Relaxed structures: EuHg

The crystal structure of EuHg was changed from CsCl type to CuPt type or Pnma. The composition was held, and the atoms and the lattice relaxed within each structure's symmetry.

EuHg (Pm-3m), started as CsCl type, spin-polarized, relaxed in r2SCAN (VASP):
{"group": "Pm-3m", "cell": {"a": 3.855}, "sites": [["Eu", "1b", 0.5, 0.5, 0.5], ["Hg", "1a", 0, 0, 0]]}

EuHg (R-3m), spin-polarized, unstable to distortion according to a learned potential, relaxed in r2SCAN (VASP):
{"group": "R-3m", "cell": {"a": 4.181, "c": 12.982}, "sites": [["Eu", "3a", 0, 0, 0], ["Hg", "3b", 0, 0, 0.5]]}
